Relaxed structures: ZrIrNiSn

A uniaxial stress strained ZrIrNiSn along [11-20]. Positive strain is tensile. Indices refer to the conventional cell of the ordered crystal (R3m). On the cubic axes of the simpler crystal in which Ni and Ir aren't told apart, [11-20] is of the type <110>. The atoms and the rest of the lattice relaxed, so that the only stress is the imposed one.

ZrIrNiSn (R3m), unstable to distortion according to a learned potential, relaxed in PBEsol (VASP) (doubtful: the cells may differ in a second way, such as a distortion that only some of them made, so their differences needn't come from the stated change):
{"group": "R3m", "cell": {"a": 4.524, "c": 11.042}, "sites": [["Ir", "3a", 0, 0, 0.7457], ["Ni", "3a", 0, 0, 0.2568], ["Sn", "3a", 0, 0, 0.4989], ["Zr", "3a", 0, 0, 0.9986]]}

ZrIrNiSn (R3m), unstable to distortion according to a learned potential, relaxed in r2SCAN (VASP) (doubtful: the cells may differ in a second way, such as a distortion that only some of them made, so their differences needn't come from the stated change):
{"group": "R3m", "cell": {"a": 4.55, "c": 11.11}, "sites": [["Ir", "3a", 0, 0, 0.7446], ["Ni", "3a", 0, 0, 0.2585], ["Sn", "3a", 0, 0, 0.4987], ["Zr", "3a", 0, 0, 0.9982]]}

ZrIrNiSn (R3m), -2.4% uniaxial strain along [11-20], relaxed in PBEsol (VASP) (doubtful: the cells may differ in a second way, such as a distortion that only some of them made, so their differences needn't come from the stated change):
{"group": "Cm", "cell": {"a": 7.827, "b": 4.415, "c": 4.552, "beta": 123.78}, "sites": [["Ir", "2a", 0.2592, 0.5, 0.2764], ["Ni", "2a", 0.2332, 0, 0.701], ["Sn", "2a", 0.006, 0.5, 0.517], ["Zr", "2a", 0.0015, 0, 0.0056]]}

ZrIrNiSn (R3m), -1.2% uniaxial strain along [11-20], relaxed in PBEsol (VASP) (doubtful: the cells may differ in a second way, such as a distortion that only some of them made, so their differences needn't come from the stated change):
{"group": "Cm", "cell": {"a": 7.764, "b": 4.469, "c": 4.569, "beta": 124.34}, "sites": [["Ir", "2a", 0.2588, 0.5, 0.2761], ["Ni", "2a", 0.2341, 0, 0.7026], ["Sn", "2a", 0.0053, 0.5, 0.5156], ["Zr", "2a", 0.0019, 0, 0.0057]]}

ZrIrNiSn (R3m), -1.2% uniaxial strain along [11-20], relaxed in r2SCAN (VASP) (doubtful: the cells may differ in a second way, such as a distortion that only some of them made, so their differences needn't come from the stated change):
{"group": "Cm", "cell": {"a": 7.776, "b": 4.496, "c": 4.62, "beta": 124.19}, "sites": [["Ir", "2a", 0.2602, 0.5, 0.2808], ["Ni", "2a", 0.2306, 0, 0.6915], ["Sn", "2a", 0.0069, 0.5, 0.5207], ["Zr", "2a", 0.0023, 0, 0.0069]]}

ZrIrNiSn (R3m), +1.2% uniaxial strain along [11-20], relaxed in PBEsol (VASP) (doubtful: the cells may differ in a second way, such as a distortion that only some of them made, so their differences needn't come from the stated change):
{"group": "Cm", "cell": {"a": 7.765, "b": 4.578, "c": 4.523, "beta": 125.59}, "sites": [["Ir", "2a", 0.2436, 0.5, 0.2499], ["Ni", "2a", 0.2606, 0, 0.751], ["Sn", "2a", 0.4976, 0, 0.4988], ["Zr", "2a", 0.4982, 0.5, 0.0003]]}

ZrIrNiSn (R3m), +2.4% uniaxial strain along [11-20], relaxed in PBEsol (VASP) (doubtful: the cells may differ in a second way, such as a distortion that only some of them made, so their differences needn't come from the stated change):
{"group": "Cm", "cell": {"a": 7.694, "b": 4.632, "c": 4.552, "beta": 126.26}, "sites": [["Ir", "2a", 0.2437, 0.5, 0.2439], ["Ni", "2a", 0.2606, 0, 0.7603], ["Sn", "2a", 0.4973, 0, 0.4974], ["Zr", "2a", 0.4984, 0.5, 0.9984]]}

ZrIrNiSn (R3m), +2.4% uniaxial strain along [11-20], relaxed in r2SCAN (VASP) (doubtful: the cells may differ in a second way, such as a distortion that only some of them made, so their differences needn't come from the stated change):
{"group": "Cm", "cell": {"a": 7.759, "b": 4.659, "c": 4.555, "beta": 125.95}, "sites": [["Ir", "2a", 0.2417, 0.5, 0.2422], ["Ni", "2a", 0.264, 0, 0.7634], ["Sn", "2a", 0.4964, 0, 0.4965], ["Zr", "2a", 0.4978, 0.5, 0.9979]]}

ZrIrNiSn (R3m), +2.4% uniaxial strain along [11-20], other dimensions held, relaxed in PBEsol (VASP) (doubtful: the cells may differ in a second way, such as a distortion that only some of them made, so their differences needn't come from the stated change):
{"group": "Cm", "cell": {"a": 7.811, "b": 4.632, "c": 4.513, "beta": 125.11}, "sites": [["Ir", "2a", 0.2607, 0, 0.762], ["Ni", "2a", 0.2316, 0.5, 0.2299], ["Sn", "2a", 0.0047, 0.5, 0.5046], ["Zr", "2a", 0.003, 0, 0.0035]]}

ZrIrNiSn (R3m), +2.4% uniaxial strain along [11-20], other dimensions held, relaxed in r2SCAN (VASP) (doubtful: the cells may differ in a second way, such as a distortion that only some of them made, so their differences needn't come from the stated change):
{"group": "Cm", "cell": {"a": 7.855, "b": 4.659, "c": 4.539, "beta": 125.09}, "sites": [["Ir", "2a", 0.2616, 0, 0.763], ["Ni", "2a", 0.2301, 0.5, 0.2281], ["Sn", "2a", 0.0049, 0.5, 0.5049], ["Zr", "2a", 0.0034, 0, 0.004]]}
